Relaxed structures: Pb3Zr2TiO9

In Pb3Zr2TiO9, every Pb atom was replaced by Ge, Sr or Sn. Each began in the structure of Pb3Zr2TiO9, and the atoms and the lattice relaxed within its symmetry.

Pb3Zr2TiO9 (Amm2), unstable to distortion according to a learned potential, relaxed in PBEsol:
{"group": "Amm2", "cell": {"a": 4.055, "b": 5.753, "c": 17.655}, "sites": [["O", "2a", 0, 0, 0.1846], ["O", "2a", 0, 0, 0.5134], ["O", "2a", 0, 0, 0.8582], ["O", "4e", 0.5, 0.2324, 0.593], ["O", "4e", 0.5, 0.2353, 0.2651], ["O", "4e", 0.5, 0.249, 0.9352], ["Pb", "2a", 0, 0, 0.3213], ["Pb", "2a", 0, 0, 0.6451], ["Pb", "2a", 0, 0, 0.9923], ["Ti", "2b", 0.5, 0, 0.5003], ["Zr", "2b", 0.5, 0, 0.1673], ["Zr", "2b", 0.5, 0, 0.8379]]}
